Relaxed structures: LaNiRhSn2

Biaxial strain was applied to LaNiRhSn2 in the (001) plane. Positive strain is tensile. Indices refer to the conventional cell of the ordered crystal (P4/nmm). The atoms and the rest of the lattice relaxed, so that the only stress is the imposed one.

LaNiRhSn2 (P4/nmm), relaxed in PBEsol (VASP):
{"group": "P4/nmm", "origin": 2, "cell": {"a": 4.415, "c": 10.436}, "sites": [["La", "2c", 0.25, 0.25, 0.7509], ["Ni", "2c", 0.25, 0.25, 0.375], ["Rh", "2a", 0.25, 0.75, 0], ["Sn", "2b", 0.25, 0.75, 0.5], ["Sn", "2c", 0.25, 0.25, 0.1362]]}

LaNiRhSn2 (P4/nmm), -1.5% biaxial strain in the (001) plane, relaxed in r2SCAN (VASP):
{"group": "P4/nmm", "origin": 2, "cell": {"a": 4.386, "c": 10.713}, "sites": [["La", "2c", 0.25, 0.25, 0.749], ["Ni", "2c", 0.25, 0.25, 0.3714], ["Rh", "2a", 0.25, 0.75, 0], ["Sn", "2b", 0.25, 0.75, 0.5], ["Sn", "2c", 0.25, 0.25, 0.1348]]}

LaNiRhSn2 (P4/nmm), -1.5% biaxial strain in the (001) plane, relaxed in PBEsol (VASP):
{"group": "P4/nmm", "origin": 2, "cell": {"a": 4.349, "c": 10.62}, "sites": [["La", "2c", 0.25, 0.25, 0.7496], ["Ni", "2c", 0.25, 0.25, 0.3717], ["Rh", "2a", 0.25, 0.75, 0], ["Sn", "2b", 0.25, 0.75, 0.5], ["Sn", "2c", 0.25, 0.25, 0.1361]]}

LaNiRhSn2 (P4/nmm), -3% biaxial strain in the (001) plane, relaxed in r2SCAN (VASP):
{"group": "P4/nmm", "origin": 2, "cell": {"a": 4.32, "c": 10.896}, "sites": [["La", "2c", 0.25, 0.25, 0.7475], ["Ni", "2c", 0.25, 0.25, 0.3687], ["Rh", "2a", 0.25, 0.75, 0], ["Sn", "2b", 0.25, 0.75, 0.5], ["Sn", "2c", 0.25, 0.25, 0.135]]}

LaNiRhSn2 (P4/nmm), -3% biaxial strain in the (001) plane, relaxed in PBEsol (VASP):
{"group": "P4/nmm", "origin": 2, "cell": {"a": 4.282, "c": 10.813}, "sites": [["La", "2c", 0.25, 0.25, 0.7479], ["Ni", "2c", 0.25, 0.25, 0.3686], ["Rh", "2a", 0.25, 0.75, 0], ["Sn", "2b", 0.25, 0.75, 0.5], ["Sn", "2c", 0.25, 0.25, 0.1362]]}

LaNiRhSn2 (P4/nmm), -4.5% biaxial strain in the (001) plane, relaxed in r2SCAN (VASP):
{"group": "P4/nmm", "origin": 2, "cell": {"a": 4.253, "c": 11.121}, "sites": [["La", "2c", 0.25, 0.25, 0.7452], ["Ni", "2c", 0.25, 0.25, 0.3651], ["Rh", "2a", 0.25, 0.75, 0], ["Sn", "2b", 0.25, 0.75, 0.5], ["Sn", "2c", 0.25, 0.25, 0.1348]]}

LaNiRhSn2 (P4/nmm), -4.5% biaxial strain in the (001) plane, relaxed in PBEsol (VASP):
{"group": "P4/nmm", "origin": 2, "cell": {"a": 4.216, "c": 11.047}, "sites": [["La", "2c", 0.25, 0.25, 0.7454], ["Ni", "2c", 0.25, 0.25, 0.3646], ["Rh", "2a", 0.25, 0.75, 0], ["Sn", "2b", 0.25, 0.75, 0.5], ["Sn", "2c", 0.25, 0.25, 0.136]]}

LaNiRhSn2 (P4/nmm), -4.5% biaxial strain in the (001) plane, other dimensions held, relaxed in r2SCAN (VASP):
{"group": "P4/nmm", "origin": 2, "cell": {"a": 4.253, "c": 10.538}, "sites": [["La", "2c", 0.25, 0.25, 0.7476], ["Ni", "2c", 0.25, 0.25, 0.3703], ["Rh", "2a", 0.25, 0.75, 0], ["Sn", "2b", 0.25, 0.75, 0.5], ["Sn", "2c", 0.25, 0.25, 0.1376]]}

LaNiRhSn2 (P4/nmm), -4.5% biaxial strain in the (001) plane, other dimensions held, relaxed in PBEsol (VASP):
{"group": "P4/nmm", "origin": 2, "cell": {"a": 4.216, "c": 10.436}, "sites": [["La", "2c", 0.25, 0.25, 0.748], ["Ni", "2c", 0.25, 0.25, 0.3709], ["Rh", "2a", 0.25, 0.75, 0], ["Sn", "2b", 0.25, 0.75, 0.5], ["Sn", "2c", 0.25, 0.25, 0.139]]}
